Relaxed structures: AgCuI2

In a sheet of AgCuI2, every Cu atom was replaced by In or Hg. Each began in the structure of AgCuI2, and the atoms and the in-plane lattice relaxed within its symmetry.

A sheet of AgCuI2, relaxed in PBE (GPAW):
8
Lattice="4.3113 0 0 0 8.8894 0 0 0 16.7407" pbc="T T F"
I 1.078 7.686 6.482
I 1.078 3.538 6.787
Ag 1.078 1.069 8.251
Cu 3.234 3.021 8.326
Cu 1.078 5.868 8.415
Ag 3.234 7.82 8.489
I 3.234 5.351 9.953
I 3.234 1.203 10.259

A sheet of AgInI2, relaxed in PBE (GPAW):
8
Lattice="4.5931 0 0 0 9.3372 0 0 0 17.0166" pbc="T T F"
I 1.148 2.604 5.809
I 1.148 7.572 7.207
In 3.445 4.152 7.361
Ag 1.148 0.979 8.178
Ag 3.445 8.358 8.838
In 1.148 5.185 9.656
I 3.445 1.766 9.81
I 3.445 6.733 11.207

A sheet of AgHgI2, relaxed in PBE (GPAW):
8
Lattice="4.4622 0 0 0 9.7817 0 0 0 17.1114" pbc="T T F"
I 1.116 9.331 6.659
I 1.116 3.182 6.821
Hg 1.116 6.11 7.182
Ag 3.347 7.971 7.827
Ag 1.116 1.81 9.284
Hg 3.347 3.672 9.93
I 3.347 6.599 10.291
I 3.347 0.45 10.453
